Relaxed structures: La2O2S

Shear strain was applied to La2O2S between [11-20] and [1-100]. The strain is the decrease of the right angle between them, in hundredths of a radian. Only the atoms relaxed in the strained cells.

La2O2S (P-3m1), relaxed in PBE (VASP):
{"group": "P-3m1", "cell": {"a": 4.063, "c": 6.962}, "sites": [["La", "2d", "1/3", "2/3", 0.2198], ["O", "2d", "1/3", "2/3", 0.8717], ["S", "1b", 0, 0, 0.5]]}

La2O2S (P-3m1), +2.25% shear strain between [11-20] and [1-100], relaxed in PBE (VASP):
{"group": "P-1", "cell": {"a": 4.024, "b": 4.064, "c": 6.962, "alpha": 90.0, "beta": 90.0, "gamma": 119.03}, "sites": [["La", "2i", 0.3334, 0.6668, 0.7802], ["O", "2i", 0.3332, 0.6696, 0.1282], ["S", "1b", 0, 0, 0.5]]}

La2O2S (P-3m1), +2.25% shear strain between [11-20] and [1-100], relaxed in LDA (CP2K):
{"group": "P-1", "cell": {"a": 3.967, "b": 4.007, "c": 6.84, "alpha": 90.0, "beta": 90.0, "gamma": 119.03}, "sites": [["La", "2i", 0.3334, 0.667, 0.779], ["O", "2i", 0.3332, 0.6699, 0.1287], ["S", "1b", 0, 0, 0.5]]}

La2O2S (P-3m1), +4.5% shear strain between [11-20] and [1-100], relaxed in PBE (VASP):
{"group": "P-1", "cell": {"a": 3.984, "b": 4.064, "c": 6.962, "alpha": 90.0, "beta": 90.0, "gamma": 118.05}, "sites": [["La", "2i", 0.3334, 0.6671, 0.7803], ["O", "2i", 0.3329, 0.6722, 0.1281], ["S", "1b", 0, 0, 0.5]]}

La2O2S (P-3m1), +4.5% shear strain between [11-20] and [1-100], relaxed in LDA (CP2K):
{"group": "P-1", "cell": {"a": 3.928, "b": 4.007, "c": 6.84, "alpha": 90.0, "beta": 90.0, "gamma": 118.05}, "sites": [["La", "2i", 0.3335, 0.6672, 0.7791], ["O", "2i", 0.3328, 0.6734, 0.1286], ["S", "1b", 0, 0, 0.5]]}

La2O2S (P-3m1), +6.75% shear strain between [11-20] and [1-100], relaxed in PBE (VASP):
{"group": "P-1", "cell": {"a": 3.945, "b": 4.066, "c": 6.962, "alpha": 90.0, "beta": 90.0, "gamma": 117.07}, "sites": [["La", "2i", 0.3336, 0.6674, 0.7804], ["O", "2i", 0.3322, 0.6748, 0.1279], ["S", "1b", 0, 0, 0.5]]}

La2O2S (P-3m1), +6.75% shear strain between [11-20] and [1-100], relaxed in LDA (CP2K):
{"group": "P-1", "cell": {"a": 3.89, "b": 4.009, "c": 6.84, "alpha": 90.0, "beta": 90.0, "gamma": 117.07}, "sites": [["La", "2i", 0.3336, 0.6674, 0.7792], ["O", "2i", 0.3321, 0.6768, 0.1284], ["S", "1b", 0, 0, 0.5]]}
